Relaxed structures: Ru

Films of Ru with (111) faces were cut to different thicknesses. Each has the bulk's composition, and bare surfaces. The in-plane lattice was held at the bulk's, and all atoms relaxed.

The (111) surface of Ru (Fm-3m), 4.4 Å film, relaxed in PBE (VASP):
2
Lattice="2.6942 0 0 -1.3471 2.3333 0 0 0 15.1992" pbc="T T F"
Ru 0 1.556 6.598
Ru 1.347 0.778 8.601

The (111) surface of Ru (Fm-3m), 17.6 Å film, relaxed in PBE (VASP):
8
Lattice="2.6942 0 0 -1.3471 2.3333 0 0 0 28.3941" pbc="T T F"
Ru 0 1.556 6.58
Ru 1.347 0.778 8.677
Ru 0 0 10.892
Ru 0 1.556 13.108
Ru 1.347 0.778 15.286
Ru 0 0 17.502
Ru 0 1.556 19.717
Ru 1.347 0.778 21.814
